Magnetic moments of Li2SrCrO4 (P3121)

The starting structure is that of Li2SrSiO4 (P3121), with Si replaced by Cr.

Method
VASP relaxed the atoms and the lattice in PBE+U, with PBE PAW potentials (Li_sv, O, Cr_pv, Sr_sv), a 520 eV cutoff, Gaussian smearing of 0.05 eV, U = 3.7 eV on Cr d and 5×5×2 k-points along the computed cell's own vectors. r2SCAN was run once at that geometry, with no U, from the same starting spins. Its potential for Cr has the 3p shell in the core. The spins are collinear and spin–orbit coupling is left out, so no moment has an orbital part. An atom's moment is the part within a sphere round it, so the atoms' moments needn't add up to the cell's. In a test, such moments on V to Ni lay typically 0.2 to 0.4 μB from measured ordered moments. In a test, a search of spin orders like the one below ended with antiparallel spins for three in four known antiferromagnets, and with parallel ones for seven in eight ferromagnets.

Computing times, on virtual CPUs of a shared Intel Xeon server
Method | k-points | Work | Runs | Total CPU time
PBE+U (VASP) | 5×5×2 | 1 cell of 24 atoms, relaxed | 3 | 44 min
r2SCAN (VASP) | 5×5×2 | 1 cell of 24 atoms, fixed geometry | 1 | 32 min
A total includes any relaxation, mostly from another method's geometry, and further runs for band edges, spin states, other properties or references, whose cells and meshes can differ.

The PBE+U formation energy is against the pure elements, each relaxed by the same method but with no U on Cr. It includes the fitted corrections of Wang et al. (2021) that the Materials Project uses: −0.687 eV for each O and −1.999 eV for each Cr. In a test on known compounds, such values lay typically 0.05 eV per atom from measured enthalpies, and over 0.18 in one case of ten. It doesn't show whether the crystal is stable against other compounds.

Structure
The crystal is trigonal, P3121 (No. 152), with a = 5.193 Å, c = 12.790 Å. These and the sites are of the conventional cell, and the computed one has 24 atoms.

Element | Site | Position | Spin moment in PBE+U (μB) | Spin moment in r2SCAN (μB)
Li | 6c | 0.4141, 0.0693, 0.0788 | 0.00 | 0.00
O | 6c | 0.5088, 0.0477, 0.4460 | −0.01 | 0.01
O | 6c | 0.7620, 0.0874, 0.0017 | −0.01 | 0.01
Cr | 3a | 0.2818, 0, 1/3 | 1.98 | 1.86
Sr | 3b | 0, 0.4194, 0.1667 | 0.01 | 0.01

Results
Net spin moment of the 24-atom cell: PBE+U gives 6.00 μB, r2SCAN gives 6.00 μB
Formation energy: PBE+U gives −2.481 eV/atom
Volume: PBE+U gives 12.45 Å³ per atom

In PBE+U the state given has parallel spins, and a gap at the computed k-points. Its spins started with sizes of 4 μB on Cr. The crystal was first relaxed from a start with parallel spins, and one other pattern of signs was then tried at that geometry. The first state is the one given. The other had antiparallel spins that don't cancel, with a net moment of 2.00 μB for this cell, and lay within 1 meV per atom of Cr of it, above or below. So small a difference leaves the true order open. The relaxation kept the symmetry of the atoms and their starting spins. Any distortions of under 0.02 Å were then averaged out.